Computed properties of MgPb2Sn3Te6 (C2/m)

The starting structure is a calculated one from the Alexandria database (agm004603034).

How was it computed?
Our DFT code relaxed the cell in PBEsol, with our DFT code's soft PAW datasets, plane waves to 420 eV, Gaussian smearing of 0.02 eV. A copy was also relaxed with the machine-learned potential PET-MAD-S 1.6.

Computing times, on virtual CPUs of a shared AMD EPYC server
Method | k-points | One run
PBEsol (our DFT code) | 6×3×3 | 71 s on 1 CPU
r2SCAN (GPAW) | 6×3×3 | not given
rMGGAC (VASP) | 6×3×3 | not given
HSE06 (VASP) | 3×2×2 | not given
PET-MAD-S 1.6 | n/a | under 1 s on 1 CPU
One run is the wall time to compute the 12-atom cell from scratch, at fixed geometry with those k-points, plus any analysis of its bands, orbitals and charges, which differs between methods. Semilocal runs correct the energies, forces and stresses of HSE06 (VASP) for a coarse k-mesh, and a single run's time leaves them out.

What does the calculation predict?
Property | PBEsol | PET-MAD-S 1.6
Formation energy (eV/atom) | −0.392 | −0.465
Bulk modulus (GPa) | 46 | 37
Shear modulus (GPa) | 26 | 21

What is known of its stability?
At 0 K, PBEsol finds no imaginary vibration at the zone centre.

Where are the atoms?
data_MgPb2Sn3Te6
_symmetry_space_group_name_H-M 'C2/m'
_symmetry_Int_Tables_number 12
_cell_length_a 19.347
_cell_length_b 4.452
_cell_length_c 8.91
_cell_angle_alpha 90
_cell_angle_beta 103.11
_cell_angle_gamma 90
loop_
_atom_site_label
_atom_site_fract_x
_atom_site_fract_y
_atom_site_fract_z
Mg1 0 0 0
Sn1 0 0 0.5
Sn2 0.3332 0 0.1647
Te1 0.1595 0 0.0747
Te2 0.165 0 0.5887
Te3 0.4966 0 0.2348
Pb1 0.6651 0 0.3321

Mg has 6 Te at 3.01 to 3.07 Å; Sn has 6 Te at 3.08 to 3.27 Å.